Relaxed structures: Ru2NiAl

Biaxial strain was applied to Ru2NiAl in the (001) plane. Positive strain is tensile. The atoms and the rest of the lattice relaxed, so that the only stress is the imposed one.

Ru2NiAl (Fm-3m), unstable to distortion according to a learned potential, relaxed in r2SCAN (VASP):
{"group": "Fm-3m", "cell": {"a": 5.883}, "sites": [["Al", "4a", 0, 0, 0], ["Ni", "4b", 0, 0, 0.5], ["Ru", "8c", 0.25, 0.25, 0.25]]}

Ru2NiAl (Fm-3m), unstable to distortion according to a learned potential, relaxed in optPBE-vdW (VASP):
{"group": "Fm-3m", "cell": {"a": 5.944}, "sites": [["Al", "4a", 0, 0, 0], ["Ni", "4b", 0, 0, 0.5], ["Ru", "8c", 0.25, 0.25, 0.25]]}

Ru2NiAl (Fm-3m), -1% biaxial strain in the (001) plane, relaxed in r2SCAN (VASP):
{"group": "I4/mmm", "cell": {"a": 4.118, "c": 5.962}, "sites": [["Al", "2a", 0, 0, 0], ["Ni", "2b", 0, 0, 0.5], ["Ru", "4d", 0, 0.5, 0.25]]}

Ru2NiAl (Fm-3m), -1% biaxial strain in the (001) plane, relaxed in PBEsol (VASP):
{"group": "I4/mmm", "cell": {"a": 4.103, "c": 5.949}, "sites": [["Al", "2a", 0, 0, 0], ["Ni", "2b", 0, 0, 0.5], ["Ru", "4d", 0, 0.5, 0.25]]}

Ru2NiAl (Fm-3m), -1% biaxial strain in the (001) plane, relaxed in optPBE-vdW (VASP):
{"group": "I4/mmm", "cell": {"a": 4.161, "c": 6.031}, "sites": [["Al", "2a", 0, 0, 0], ["Ni", "2b", 0, 0, 0.5], ["Ru", "4d", 0, 0.5, 0.25]]}

Ru2NiAl (Fm-3m), -0.5% biaxial strain in the (001) plane, relaxed in r2SCAN (VASP):
{"group": "I4/mmm", "cell": {"a": 4.139, "c": 5.921}, "sites": [["Al", "2a", 0, 0, 0], ["Ni", "2b", 0, 0, 0.5], ["Ru", "4d", 0, 0.5, 0.25]]}

Ru2NiAl (Fm-3m), -0.5% biaxial strain in the (001) plane, relaxed in PBEsol (VASP):
{"group": "I4/mmm", "cell": {"a": 4.124, "c": 5.904}, "sites": [["Al", "2a", 0, 0, 0], ["Ni", "2b", 0, 0, 0.5], ["Ru", "4d", 0, 0.5, 0.25]]}

Ru2NiAl (Fm-3m), -0.5% biaxial strain in the (001) plane, relaxed in optPBE-vdW (VASP):
{"group": "I4/mmm", "cell": {"a": 4.182, "c": 5.987}, "sites": [["Al", "2a", 0, 0, 0], ["Ni", "2b", 0, 0, 0.5], ["Ru", "4d", 0, 0.5, 0.25]]}

Ru2NiAl (Fm-3m), +0.5% biaxial strain in the (001) plane, relaxed in r2SCAN (VASP):
{"group": "I4/mmm", "cell": {"a": 4.18, "c": 5.845}, "sites": [["Al", "2a", 0, 0, 0], ["Ni", "2b", 0, 0, 0.5], ["Ru", "4d", 0, 0.5, 0.25]]}

Ru2NiAl (Fm-3m), +0.5% biaxial strain in the (001) plane, relaxed in PBEsol (VASP):
{"group": "I4/mmm", "cell": {"a": 4.166, "c": 5.821}, "sites": [["Al", "2a", 0, 0, 0], ["Ni", "2b", 0, 0, 0.5], ["Ru", "4d", 0, 0.5, 0.25]]}

Ru2NiAl (Fm-3m), +0.5% biaxial strain in the (001) plane, relaxed in optPBE-vdW (VASP):
{"group": "I4/mmm", "cell": {"a": 4.224, "c": 5.904}, "sites": [["Al", "2a", 0, 0, 0], ["Ni", "2b", 0, 0, 0.5], ["Ru", "4d", 0, 0.5, 0.25]]}

Ru2NiAl (Fm-3m), +1% biaxial strain in the (001) plane, relaxed in r2SCAN (VASP):
{"group": "I4/mmm", "cell": {"a": 4.201, "c": 5.809}, "sites": [["Al", "2a", 0, 0, 0], ["Ni", "2b", 0, 0, 0.5], ["Ru", "4d", 0, 0.5, 0.25]]}

Ru2NiAl (Fm-3m), +1% biaxial strain in the (001) plane, relaxed in PBEsol (VASP):
{"group": "I4/mmm", "cell": {"a": 4.186, "c": 5.782}, "sites": [["Al", "2a", 0, 0, 0], ["Ni", "2b", 0, 0, 0.5], ["Ru", "4d", 0, 0.5, 0.25]]}

Ru2NiAl (Fm-3m), +1% biaxial strain in the (001) plane, relaxed in optPBE-vdW (VASP):
{"group": "I4/mmm", "cell": {"a": 4.245, "c": 5.865}, "sites": [["Al", "2a", 0, 0, 0], ["Ni", "2b", 0, 0, 0.5], ["Ru", "4d", 0, 0.5, 0.25]]}

Ru2NiAl (Fm-3m), +1% biaxial strain in the (001) plane, other dimensions held, relaxed in r2SCAN (VASP):
{"group": "I4/mmm", "cell": {"a": 4.201, "c": 5.883}, "sites": [["Al", "2a", 0, 0, 0], ["Ni", "2b", 0, 0, 0.5], ["Ru", "4d", 0, 0.5, 0.25]]}

Ru2NiAl (Fm-3m), +1% biaxial strain in the (001) plane, other dimensions held, relaxed in PBEsol (VASP):
{"group": "I4/mmm", "cell": {"a": 4.186, "c": 5.862}, "sites": [["Al", "2a", 0, 0, 0], ["Ni", "2b", 0, 0, 0.5], ["Ru", "4d", 0, 0.5, 0.25]]}

Ru2NiAl (Fm-3m), +1% biaxial strain in the (001) plane, other dimensions held, relaxed in optPBE-vdW (VASP):
{"group": "I4/mmm", "cell": {"a": 4.245, "c": 5.944}, "sites": [["Al", "2a", 0, 0, 0], ["Ni", "2b", 0, 0, 0.5], ["Ru", "4d", 0, 0.5, 0.25]]}
